Relaxed structures: BiF3

Films of BiF3 with (010) faces were cut to different thicknesses. Each has the bulk's composition, and bare surfaces. The in-plane lattice was held at the bulk's, and all atoms relaxed.

BiF3 (Pnma), relaxed in PBEsol (GPAW):
{"group": "Pnma", "cell": {"a": 6.778, "b": 7.177, "c": 4.379}, "sites": [["Bi", "4c", 0.1256, 0.75, 0.5703], ["F", "4c", 0.0132, 0.25, 0.931], ["F", "8d", 0.1621, 0.0678, 0.3995]]}

The (010) surface of BiF3 (Pnma), 3.6 Å film, relaxed in PBEsol (GPAW):
8
Lattice="4.3826 0 0 0 6.761 0 0 0 15.6186" pbc="T T F"
F 1.59 1.039 6.437
F 0.601 4.42 6.437
F 3.942 0.005 7.809
Bi 0.543 2.733 7.809
F 2.632 3.386 7.809
Bi 1.649 6.113 7.809
F 1.59 1.039 9.181
F 0.601 4.42 9.181

The (010) surface of BiF3 (Pnma), 7.2 Å film, relaxed in PBEsol (GPAW):
16
Lattice="4.3826 0 0 0 6.761 0 0 0 19.2045" pbc="T T F"
F 1.672 1.052 6.48
F 0.52 4.432 6.48
F 4.041 0.039 7.802
Bi 0.443 2.63 7.781
F 2.532 3.419 7.802
Bi 1.749 6.011 7.781
F 1.707 1.074 9.142
F 0.484 4.454 9.142
F 3.898 2.307 10.062
F 2.676 5.687 10.062
Bi 2.634 0.75 11.424
F 1.85 3.342 11.402
Bi 3.94 4.131 11.424
F 0.341 6.722 11.402
F 3.863 2.329 12.725
F 2.711 5.709 12.725

The (010) surface of BiF3 (Pnma), 10.8 Å film, relaxed in PBEsol (GPAW):
24
Lattice="4.3826 0 0 0 6.761 0 0 0 22.7905" pbc="T T F"
F 1.668 1.056 6.478
F 0.523 4.436 6.478
F 4.053 0.038 7.805
Bi 0.435 2.61 7.774
F 2.52 3.419 7.805
Bi 1.756 5.991 7.774
F 1.71 1.095 9.121
F 0.481 4.475 9.121
F 3.946 2.308 10.069
F 2.628 5.689 10.069
Bi 2.528 0.822 11.395
F 1.88 3.301 11.395
Bi 4.046 4.203 11.395
F 0.311 6.682 11.395
F 3.946 2.308 12.722
F 2.628 5.689 12.722
F 1.71 1.095 13.67
F 0.481 4.475 13.67
F 4.053 0.038 14.985
Bi 0.435 2.61 15.016
F 2.52 3.419 14.985
Bi 1.756 5.991 15.016
F 1.668 1.056 16.313
F 0.523 4.436 16.313
